Monoclinic PbCd4S3Se2 from first principles

The starting structure is that of CdS (Fm-3m), with 2/5 of the S replaced by Se and 1/5 of the Cd replaced by Pb in one ordered arrangement.

The geometry is from r2SCAN (our DFT code, 500 eV cutoff) under symmetry constraints. Single-point runs followed with the hybrid HSE06 (our DFT code) and the hybrid r2SCAN0+SOC (our DFT code). Values from PBEsol (our DFT code) follow a separate relaxation.

Computing times, on virtual CPUs of a shared AMD EPYC server
Method | k-points | One run
r2SCAN (our DFT code) | 9×9×9 | 3.5 min on 2 CPUs
r2SCAN (VASP) | 9×9×9 | not given
PBEsol (our DFT code) | 9×9×9 | 98 s on 2 CPUs
HSE06 (our DFT code) | 9×9×9 | 2.1 min on 16 CPUs
r2SCAN0+SOC (our DFT code) | 5×5×5 | 5.1 min on 16 CPUs
One run is the wall time to compute the 10-atom cell from scratch, at fixed geometry with those k-points, plus any analysis of its bands, orbitals and charges, which differs between methods.

The formation energy's elemental references include the S8 molecule. r2SCAN0 is a global hybrid on r2SCAN. r2SCAN0 typically makes a semiconductor's gap 0.7 eV too wide.

data_PbCd4S3Se2
_symmetry_space_group_name_H-M 'C2/m'
_symmetry_Int_Tables_number 12
_cell_length_a 13.249
_cell_length_b 3.981
_cell_length_c 9.804
_cell_angle_alpha 90
_cell_angle_beta 119.29
_cell_angle_gamma 90
loop_
_atom_site_label
_atom_site_fract_x
_atom_site_fract_y
_atom_site_fract_z
S1 0.6058 0 0.387
S2 0 0 0
Se1 0.7911 0 0.1874
Cd1 0.196 0 0.2945
Cd2 0.4104 0 0.1022
Pb1 0 0 0.5

Pb has 4 S at 2.94 and 2 Se at 2.96 Å.

Property | Method and value
Band gap (eV) | r2SCAN gives 0.70, HSE06 gives 1.01, PBEsol gives 0.22, r2SCAN0+SOC gives 1.80
Formation energy (eV/atom) | r2SCAN gives −0.700, PBEsol gives −0.533
Volume per atom (Å³) | r2SCAN gives 22.55, PBEsol gives 21.80
Harmonic-mean electron mass (m_e) | r2SCAN gives 0.268
Harmonic-mean hole mass (m_e) | r2SCAN gives 0.40

In r2SCAN the gap is indirect; the valence edge is mainly Se p and S p; the conduction edge is mainly Cd s.

At 0 K, the machine-learned potential PET-MAD-S 1.6 finds no imaginary vibration in a supercell of 40 atoms.